Relaxed structures: SrS

Hydrostatic pressure was applied to SrS. The atoms and the lattice relaxed at each pressure.

SrS (Fm-3m), at 1 GPa, relaxed in PBEsol (VASP):
{"group": "Fm-3m", "cell": {"a": 5.941}, "sites": [["S", "4b", 0, 0, 0.5], ["Sr", "4a", 0, 0, 0]]}

SrS (Fm-3m), at 1 GPa, relaxed in r2SCAN (GPAW):
{"group": "Fm-3m", "cell": {"a": 6.008}, "sites": [["S", "4b", 0, 0, 0.5], ["Sr", "4a", 0, 0, 0]]}

SrS (Fm-3m), at 1 GPa, relaxed in PBE (CP2K):
{"group": "Fm-3m", "cell": {"a": 6.049}, "sites": [["S", "4b", 0, 0, 0.5], ["Sr", "4a", 0, 0, 0]]}

SrS (Fm-3m), at 2 GPa, relaxed in PBE (CP2K):
{"group": "Fm-3m", "cell": {"a": 6.012}, "sites": [["S", "4b", 0, 0, 0.5], ["Sr", "4a", 0, 0, 0]]}

SrS (Fm-3m), at 3 GPa, relaxed in PBEsol (VASP):
{"group": "Fm-3m", "cell": {"a": 5.877}, "sites": [["S", "4b", 0, 0, 0.5], ["Sr", "4a", 0, 0, 0]]}

SrS (Fm-3m), at 3 GPa, relaxed in PBE (CP2K):
{"group": "Fm-3m", "cell": {"a": 5.978}, "sites": [["S", "4b", 0, 0, 0.5], ["Sr", "4a", 0, 0, 0]]}
